Relaxed structures: CdO

Films of CdO with (10-10) faces were cut to different thicknesses. Each has the bulk's composition, and bare surfaces. The in-plane lattice was held at the bulk's, and all atoms relaxed.

CdO (P63mc), relaxed in PBEsol:
{"group": "P6_3mc", "cell": {"a": 3.624, "c": 5.655}, "sites": [["Cd", "2b", "1/3", "2/3", 0.505], ["O", "2b", "1/3", "2/3", 0.1147]]}

The (10-10) surface of CdO (P63mc), 6.3 Å film, relaxed in PBEsol:
8
Lattice="3.6245 0 0 0 5.6554 0 0 0 17.1851" pbc="T T F"
O 1.812 4.885 6.372
Cd 0 0.015 7.093
Cd 1.812 3.014 7.284
O 0 2.043 7.856
O 0 4.87 9.329
Cd 1.812 0.187 9.901
Cd 0 2.842 10.093
O 1.812 2.057 10.813

The (10-10) surface of CdO (P63mc), 9.4 Å film, relaxed in PBEsol:
12
Lattice="3.6245 0 0 0 5.6554 0 0 0 20.324" pbc="T T F"
O 1.812 5.013 6.46
Cd 1.812 2.986 6.916
Cd 0 5.606 7.402
O 0 2.126 7.63
O 0 4.937 9.557
Cd 0 2.75 9.777
Cd 1.812 5.577 10.547
O 1.812 2.11 10.767
O 1.812 4.954 12.694
Cd 1.812 2.778 12.922
Cd 0 0.159 13.408
O 0 2.185 13.864

The (10-10) surface of CdO (P63mc), 12.6 Å film, relaxed in PBEsol:
16
Lattice="3.6245 0 0 0 5.6554 0 0 0 23.4628" pbc="T T F"
O 1.812 5.037 6.477
Cd 1.812 2.999 6.88
Cd 0 5.614 7.437
O 0 2.144 7.601
O 0 4.965 9.588
Cd 0 2.774 9.736
Cd 1.812 5.571 10.623
O 1.812 2.121 10.732
O 1.812 4.949 12.731
Cd 1.812 2.743 12.839
Cd 0 5.601 13.726
O 0 2.137 13.875
O 0 4.972 15.862
Cd 0 2.786 16.026
Cd 1.812 0.172 16.583
O 1.812 2.209 16.986

The (10-10) surface of CdO (P63mc), 15.7 Å film, relaxed in PBEsol:
20
Lattice="3.6245 0 0 0 5.6554 0 0 0 26.6017" pbc="T T F"
O 1.812 5.048 6.483
Cd 1.812 3.008 6.868
Cd 0 5.622 7.448
O 0 2.154 7.591
O 0 4.978 9.598
Cd 0 2.786 9.724
Cd 1.812 5.578 10.644
O 1.812 2.131 10.718
O 1.812 4.965 12.749
Cd 1.812 2.761 12.816
Cd 0 5.588 13.786
O 0 2.137 13.853
O 0 4.959 15.884
Cd 0 2.75 15.958
Cd 1.812 5.614 16.878
O 1.812 2.151 17.004
O 1.812 4.981 19.011
Cd 1.812 2.794 19.154
Cd 0 0.18 19.733
O 0 2.221 20.119
